Monoclinic Mg2Sn2GeO8 from first principles

The starting structure is that of Ga4GeO8 (C2/m), with Ga replaced by equal parts of Mg and Sn in one ordered arrangement.

How was it computed?
Structure relaxed by PBE in the program Quantum ESPRESSO. Relaxed separately: the machine-learned potential MACE-MPA-0.

Computing times, on virtual CPUs of a shared server
Method | k-points | One run
PBE (Quantum ESPRESSO) | 8×8×3 | 4.4 min on 8 CPUs
TPSS (VASP) | 8×8×3 | not given
MACE-MPA-0 | n/a | under 1 s on 1 CPU
One run is the wall time to compute the 13-atom cell from scratch, at fixed geometry with those k-points, plus any analysis of its bands, orbitals and charges, which differs between methods.

Where are the atoms?
{"space_group": "C2/m (No. 12)", "abc_angstrom": [11.854, 3.141, 9.964], "angles": [90, 121.24, 90], "sites": [["O", "4i", 0.1224, 0, 0.7246], ["O", "4i", 0.4047, 0, 0.0236], ["O", "4i", 0.3574, 0, 0.5243], ["O", "4i", 0.1037, 0, 0.2224], ["Mg", "4i", 0.2293, 0, 0.6185], ["Ge", "2a", 0, 0, 0], ["Sn", "4i", 0.4788, 0, 0.2634]]}

Mg has 6 O at 2.01 to 2.38 Å; Sn has 6 O at 2.00 to 2.34 Å; Ge has 6 O at 1.90 to 2.02 Å.

What does the calculation predict?
Property | PBE | MACE-MPA-0
Band gap (eV) | 2.05 | n/a
Formation energy (eV/atom) | −1.867 | −2.050
Volume per atom (Å³) | 12.20 | 12.18
Bulk modulus (GPa) | n/a | 93

In PBE the gap is indirect; the valence edge is mainly O p.

What is known of its stability?
At 0 K, MACE-MPA-0 finds no imaginary vibration in a supercell of 52 atoms.